Relaxed structures: KHS

In KHS, one S atom in 8 was replaced by P, As or Sb. All runs used one cell of 24 atoms, in which the atoms and the lattice relaxed.

KHS (Cmcm), relaxed in PBEsol (GPAW):
{"group": "Cmcm", "cell": {"a": 4.638, "b": 6.765, "c": 8.298}, "sites": [["H", "4c", 0, 0.065, 0.75], ["K", "4b", 0, 0.5, 0], ["S", "4c", 0, 0.1367, 0.25]]}

KHS (Cmcm), relaxed in BEEF-vdW (VASP):
{"group": "Cmcm", "cell": {"a": 4.82, "b": 7.195, "c": 8.457}, "sites": [["H", "4c", 0, 0.0464, 0.75], ["K", "4b", 0, 0.5, 0], ["S", "4c", 0, 0.1403, 0.25]]}

P substituting for S in KHS (Cmcm), 1 in 8, spin-polarized, relaxed in HSE06 (VASP):
24
Lattice="0 7.1073 -4.7007 0 -7.1073 -4.7007 -8.5077 0 0" pbc="T T T"
P -6.381 -1.102 -7.072
H -2.127 -0.291 -7.072
H -6.381 0.328 -7.072
S -2.127 1.052 -7.072
H -6.381 -3.225 -4.844
H -2.127 3.211 -4.84
S -6.381 -4.562 -4.726
S -2.127 -2.557 -4.709
K -4.204 0.033 -4.717
K -0.05 0.033 -4.717
S -6.381 2.545 -4.719
S -2.127 4.55 -4.736
H -2.127 -3.896 -4.604
H -6.381 3.882 -4.6
K -8.468 -3.529 -2.372
K -4.294 -3.529 -2.372
S -6.381 -0.956 -2.372
H -2.127 -0.385 -2.372
H -6.381 0.387 -2.372
S -2.127 0.958 -2.372
K -4.198 3.494 -2.372
K -0.056 3.494 -2.372
K -4.204 0.033 -0.026
K -0.05 0.033 -0.026

P substituting for S in KHS (Cmcm), 1 in 8, spin-polarized, relaxed in PBEsol (GPAW):
24
Lattice="0 6.8269 -4.5854 0 -6.8269 -4.5854 -8.4344 0 0" pbc="T T T"
P -6.326 -1.062 -6.899
H -2.109 -0.345 -6.899
H -6.326 0.391 -6.899
S -2.109 1.021 -6.899
H -6.326 -3.006 -4.791
H -2.109 2.999 -4.77
S -6.326 -4.362 -4.627
S -2.109 -2.47 -4.583
K -4.171 0.028 -4.606
K -0.046 0.028 -4.606
S -6.326 2.465 -4.586
S -2.109 4.357 -4.63
H -2.109 -3.828 -4.442
H -6.326 3.821 -4.422
K -8.38 -3.379 -2.314
K -4.271 -3.379 -2.314
S -6.326 -0.889 -2.314
H -2.109 -0.482 -2.314
H -6.326 0.477 -2.314
S -2.109 0.884 -2.314
K -4.144 3.336 -2.314
K -0.073 3.336 -2.314
K -4.171 0.028 -0.021
K -0.046 0.028 -0.021

P substituting for S in KHS (Cmcm), 1 in 8, spin-polarized, relaxed in r2SCAN (VASP):
24
Lattice="0 7.0233 -4.665 0 -7.0233 -4.665 -8.4447 0 0" pbc="T T T"
P -6.334 -1.078 -7.019
H -2.111 -0.297 -7.019
H -6.334 0.35 -7.019
S -2.111 1.049 -7.019
H -6.334 -3.172 -4.796
H -2.111 3.162 -4.79
S -6.334 -4.514 -4.697
S -2.111 -2.518 -4.671
K -4.176 0.03 -4.686
K -0.047 0.03 -4.686
S -6.334 2.509 -4.675
S -2.111 4.505 -4.702
H -2.111 -3.861 -4.583
H -6.334 3.852 -4.576
K -8.409 -3.494 -2.354
K -4.258 -3.494 -2.354
S -6.334 -0.957 -2.354
H -2.111 -0.394 -2.354
H -6.334 0.389 -2.354
S -2.111 0.952 -2.354
K -4.168 3.445 -2.354
K -0.055 3.445 -2.354
K -4.176 0.03 -0.022
K -0.047 0.03 -0.022

P substituting for S in KHS (Cmcm), 1 in 8, spin-polarized, relaxed in BEEF-vdW (VASP):
24
Lattice="0 7.2653 -4.7771 0 -7.2653 -4.7771 -8.582 0 0" pbc="T T T"
P -6.437 -1.132 -7.187
H -2.146 -0.264 -7.187
H -6.437 0.3 -7.187
S -2.146 1.081 -7.187
H -6.437 -3.335 -4.898
H -2.146 3.322 -4.895
S -6.437 -4.675 -4.8
S -2.146 -2.602 -4.787
K -4.244 0.033 -4.798
K -0.047 0.033 -4.798
S -6.437 2.59 -4.798
S -2.146 4.664 -4.81
H -2.146 -3.943 -4.703
H -6.437 3.93 -4.7
K -8.55 -3.613 -2.41
K -4.323 -3.613 -2.41
S -6.437 -0.998 -2.41
H -2.146 -0.346 -2.41
H -6.437 0.347 -2.41
S -2.146 0.998 -2.41
K -4.241 3.578 -2.41
K -0.05 3.578 -2.41
K -4.244 0.033 -0.022
K -0.047 0.033 -0.022

As substituting for S in KHS (Cmcm), 1 in 8, spin-polarized, relaxed in HSE06 (VASP):
24
Lattice="0 7.1452 -4.7051 0 -7.1452 -4.7051 -8.5449 0 0" pbc="T T T"
As -6.409 -1.151 -7.079
H -2.136 -0.267 -7.079
H -6.409 0.383 -7.079
S -2.136 1.076 -7.079
H -6.409 -3.255 -4.91
H -2.136 3.237 -4.921
S -6.409 -4.586 -4.732
S -2.136 -2.577 -4.714
K -4.211 0.043 -4.709
K -0.062 0.043 -4.709
S -6.409 2.559 -4.721
S -2.136 4.568 -4.739
H -2.136 -3.908 -4.532
H -6.409 3.89 -4.543
K -8.485 -3.538 -2.374
K -4.332 -3.538 -2.374
S -6.409 -0.95 -2.374
H -2.136 -0.399 -2.374
H -6.409 0.393 -2.374
S -2.136 0.945 -2.374
K -4.18 3.473 -2.374
K -0.092 3.473 -2.374
K -4.211 0.043 -0.039
K -0.062 0.043 -0.039

As substituting for S in KHS (Cmcm), 1 in 8, spin-polarized, relaxed in PBEsol (GPAW):
24
Lattice="0 6.8605 -4.5892 0 -6.8605 -4.5892 -8.4707 0 0" pbc="T T T"
As -6.353 -1.111 -6.905
H -2.118 -0.316 -6.905
H -6.353 0.447 -6.905
S -2.118 1.049 -6.905
H -6.353 -3.031 -4.844
H -2.118 3.023 -4.843
S -6.353 -4.383 -4.638
S -2.118 -2.487 -4.582
K -4.176 0.037 -4.598
K -0.059 0.037 -4.598
S -6.353 2.477 -4.582
S -2.118 4.373 -4.638
H -2.118 -3.837 -4.377
H -6.353 3.829 -4.376
K -8.397 -3.388 -2.316
K -4.309 -3.388 -2.316
S -6.353 -0.884 -2.316
H -2.118 -0.5 -2.316
H -6.353 0.483 -2.316
S -2.118 0.867 -2.316
K -4.127 3.314 -2.316
K -0.109 3.314 -2.316
K -4.176 0.037 -0.033
K -0.059 0.037 -0.033

As substituting for S in KHS (Cmcm), 1 in 8, spin-polarized, relaxed in r2SCAN (VASP):
24
Lattice="0 7.0585 -4.67 0 -7.0585 -4.67 -8.4783 0 0" pbc="T T T"
As -6.359 -1.127 -7.026
H -2.12 -0.275 -7.026
H -6.359 0.405 -7.026
S -2.12 1.072 -7.026
H -2.12 3.186 -4.854
H -6.359 -3.197 -4.848
S -6.359 -4.536 -4.708
S -2.12 -2.534 -4.674
K -4.18 0.039 -4.679
K -0.059 0.039 -4.679
S -6.359 2.522 -4.675
S -2.12 4.525 -4.709
H -2.12 -3.872 -4.529
H -6.359 3.862 -4.535
K -8.427 -3.505 -2.356
K -4.29 -3.505 -2.356
S -6.359 -0.954 -2.356
H -2.12 -0.407 -2.356
H -6.359 0.392 -2.356
S -2.12 0.94 -2.356
K -4.153 3.426 -2.356
K -0.086 3.426 -2.356
K -4.18 0.039 -0.034
K -0.059 0.039 -0.034

As substituting for S in KHS (Cmcm), 1 in 8, spin-polarized, relaxed in BEEF-vdW (VASP):
24
Lattice="0 7.307 -4.7819 0 -7.307 -4.7819 -8.6223 0 0" pbc="T T T"
As -6.467 -1.185 -7.195
H -2.156 -0.24 -7.195
H -6.467 0.362 -7.195
S -2.156 1.104 -7.195
H -6.467 -3.363 -4.964
H -2.156 3.35 -4.975
S -6.467 -4.698 -4.809
S -2.156 -2.623 -4.794
K -4.252 0.044 -4.79
K -0.06 0.044 -4.79
S -6.467 2.609 -4.799
S -2.156 4.684 -4.814
H -2.156 -3.957 -4.632
H -6.467 3.944 -4.643
K -8.57 -3.625 -2.413
K -4.363 -3.625 -2.413
S -6.467 -0.994 -2.413
H -2.156 -0.36 -2.413
H -6.467 0.35 -2.413
S -2.156 0.985 -2.413
K -4.221 3.553 -2.413
K -0.09 3.553 -2.413
K -4.252 0.044 -0.036
K -0.06 0.044 -0.036

Sb substituting for S in KHS (Cmcm), 1 in 8, spin-polarized, relaxed in HSE06 (VASP):
24
Lattice="0 7.2454 -4.7284 0 -7.2454 -4.7284 -8.6389 0 0" pbc="T T T"
Sb -6.479 -1.196 -7.114
H -2.16 -0.22 -7.114
H -6.479 0.53 -7.114
S -2.16 1.123 -7.114
H -6.479 -3.353 -5.052
H -2.16 3.308 -5.09
S -6.479 -4.666 -4.76
S -2.16 4.61 -4.762
S -2.16 -2.635 -4.738
K -4.221 0.069 -4.691
K -0.098 0.069 -4.691
S -6.479 2.58 -4.74
H -2.16 -3.938 -4.41
H -6.479 3.893 -4.448
K -8.536 -3.586 -2.386
K -4.423 -3.586 -2.386
S -6.479 -0.952 -2.386
H -2.16 -0.416 -2.386
H -6.479 0.391 -2.386
S -2.16 0.928 -2.386
K -4.157 3.454 -2.386
K -0.162 3.454 -2.386
K -4.221 0.069 -0.08
K -0.098 0.069 -0.08

Sb substituting for S in KHS (Cmcm), 1 in 8, spin-polarized, relaxed in PBEsol (GPAW):
24
Lattice="0 6.9478 -4.6133 0 -6.9478 -4.6133 -8.5551 0 0" pbc="T T T"
Sb -6.416 -1.139 -6.941
H -2.139 -0.257 -6.941
H -6.416 0.598 -6.941
S -2.139 1.108 -6.941
H -6.416 -3.129 -4.978
H -2.139 3.088 -5.001
S -6.416 -4.463 -4.668
S -2.139 4.413 -4.667
S -2.139 -2.535 -4.602
K -4.18 0.057 -4.581
K -0.098 0.057 -4.581
S -6.416 2.484 -4.601
H -2.139 -3.86 -4.267
H -6.416 3.819 -4.291
K -8.439 -3.431 -2.328
K -4.393 -3.431 -2.328
S -6.416 -0.888 -2.328
H -2.139 -0.518 -2.328
H -6.416 0.478 -2.328
S -2.139 0.849 -2.328
K -4.109 3.293 -2.328
K -0.169 3.293 -2.328
K -4.18 0.057 -0.075
K -0.098 0.057 -0.075

Sb substituting for S in KHS (Cmcm), 1 in 8, spin-polarized, relaxed in r2SCAN (VASP):
24
Lattice="0 7.1605 -4.695 0 -7.1605 -4.695 -8.5656 0 0" pbc="T T T"
Sb -6.424 -1.174 -7.064
H -2.141 -0.22 -7.064
H -6.424 0.555 -7.064
S -2.141 1.126 -7.064
H -6.424 -3.299 -4.993
H -2.141 3.262 -5.028
S -6.424 -4.621 -4.739
S -2.141 -2.584 -4.698
K -4.186 0.061 -4.662
K -0.097 0.061 -4.662
S -6.424 2.539 -4.694
S -2.141 4.577 -4.735
H -2.141 -3.898 -4.405
H -6.424 3.862 -4.44
K -8.473 -3.55 -2.369
K -4.375 -3.55 -2.369
S -6.424 -0.959 -2.369
H -2.141 -0.424 -2.369
H -6.424 0.387 -2.369
S -2.141 0.923 -2.369
K -4.131 3.402 -2.369
K -0.152 3.402 -2.369
K -4.186 0.061 -0.076
K -0.097 0.061 -0.076

Sb substituting for S in KHS (Cmcm), 1 in 8, spin-polarized, relaxed in BEEF-vdW (VASP):
24
Lattice="0 7.4026 -4.8065 0 -7.4026 -4.8065 -8.7123 0 0" pbc="T T T"
Sb -6.534 -1.232 -7.232
H -2.178 -0.197 -7.232
H -6.534 0.51 -7.232
S -2.178 1.148 -7.232
H -2.178 3.425 -5.154
H -6.534 -3.459 -5.11
S -6.534 -4.775 -4.832
S -2.178 -2.672 -4.827
K -4.261 0.066 -4.773
K -0.095 0.066 -4.773
S -6.534 2.628 -4.825
S -2.178 4.73 -4.83
H -2.178 -3.977 -4.503
H -6.534 3.944 -4.547
K -8.618 -3.666 -2.425
K -4.451 -3.666 -2.425
S -6.534 -0.998 -2.425
H -2.178 -0.378 -2.425
H -6.534 0.346 -2.425
S -2.178 0.967 -2.425
K -4.198 3.528 -2.425
K -0.158 3.528 -2.425
K -4.261 0.066 -0.077
K -0.095 0.066 -0.077
